Pb3Hg3S4Te2 (P3m1)

This crystal was derived from Cd3Hg3S4Te2 (P3m1; itself made from CdS by substitution) by replacing Cd by Pb.

Structure relaxed by r2SCAN in the program VASP. Also run on that structure: the hybrid HSE06 (VASP). Relaxed separately: PBEsol (VASP) and the machine-learned potential MACE-MPA-0.

Computing times, on virtual CPUs of a shared Intel Xeon server
Method | k-points | One run
r2SCAN (VASP) | 7×7×1 | not given
r2SCAN (GPAW) | 7×7×1 | 3.6 min on 8 CPUs
PBEsol (VASP) | 7×7×1 | not given
r2SCAN+rVV10 (VASP) | 7×7×1 | not given
B3PW91 (VASP) | 4×4×1 | not given
HSE06 (VASP) | 4×4×1 | not given
MACE-MPA-0 | n/a | under 1 s on 1 CPU
One run is the wall time to compute the 12-atom cell from scratch, at fixed geometry with those k-points, plus any analysis of its bands, orbitals and charges, which differs between methods. Semilocal runs correct the energies, forces and stresses of HSE06 (VASP) for a coarse k-mesh, and a single run's time leaves them out.

A machine-learned potential finds that this structure, once disturbed, distorts and gains at least 48 meV per atom. Spin-orbit coupling is left out of the properties listed below, though the crystal holds Hg, Pb and Te. The formation energy's elemental references include the S8 molecule. The HSE06 k-mesh is coarse, which can put its gap about 0.1 eV off.

The crystal is trigonal (P3m1). Its primitive cell in extended XYZ format, in Å:
12
Lattice="4.4866 0 0 -2.2433 3.8855 0 0 0 23.5066" pbc="T T T"
S 2.243 1.295 2.853
S 0 0 14.22
S 2.243 1.295 11.01
S 0 0 22.328
Pb 0 0 3.995
Pb 2.243 1.295 23.4
Pb 2.243 1.295 15.298
Te 0 0 7.323
Te 2.243 1.295 18.66
Hg 0 0 11.56
Hg 2.243 1.295 8.393
Hg 0 0 19.721

Method | Band gap (eV) | Formation energy (eV/atom) | Volume per atom (Å³)
r2SCAN | 0.00 | −0.281 | 34.15
HSE06 | 0.16 | n/a | n/a
PBEsol | 0.00 | −0.192 | 33.17
MACE-MPA-0 | n/a | −0.250 | 35.36

It has no band gap in r2SCAN. The hybrid B3PW91 in the program VASP disagrees on the band gap, giving 0.56 eV.

At 0 K, MACE-MPA-0 finds a vibration that is very soft or unstable.